ScZn2 (I4/mmm)

This crystal was built from ScCu2 (I4/mmm) by replacing Cu by Zn.

PBEsol: plane-wave DFT (VASP), gave the structure
PET-OMAD-S: machine-learned potential, relaxed for itself

Computing times, on virtual CPUs of a shared server
Method | k-points | One run
PBEsol (VASP) | 12×12×12 | 41 s on 1 CPU
revTPSS (VASP) | 12×12×12 | 5.7 min on 1 CPU
PET-OMAD-S | n/a | under 1 s on 1 CPU
One run is the wall time to compute the 3-atom cell from scratch, at fixed geometry with those k-points, plus any analysis of its bands, orbitals and charges, which differs between methods.

The cell's proportions changed by 41% as it relaxed. The density of states is a broadened average over interpolated bands, and can be 20% or more from the value at the Fermi level itself. The Fermi velocity is from interpolated bands, which at times puts it 10 to 20% too low.

Tetragonal, I4/mmm (No. 139), with a = 3.012 Å, c = 10.851 Å
Sc 2a (0, 0, 0)
Zn 4e (0, 0, 0.3207)

Property | Method and value
Formation energy (eV/atom) | PBEsol gives −0.263, PET-OMAD-S gives −0.277
Volume per atom (Å³) | PBEsol gives 16.41, PET-OMAD-S gives 16.45
Bulk modulus (GPa) | PBEsol gives 85, PET-OMAD-S gives 79
Density of states at E_F (states/eV per atom) | PBEsol gives 0.74
Shear modulus (GPa) | PBEsol gives 47, PET-OMAD-S gives 43
Debye temperature from elasticity (K) | PBEsol gives 366, PET-OMAD-S gives 353
Highest phonon at Γ (cm⁻¹) | PBEsol gives 208, PET-OMAD-S gives 206
Mean Fermi velocity (10⁵ m/s) | PBEsol gives 4.4

It has no band gap in PBEsol, and the states at the Fermi level are mainly Sc d.

A sample of this composition has been made, with a cell that fits P63/mmc (Liu et al., 1996).

At 0 K, PBEsol finds no imaginary vibration at the zone centre.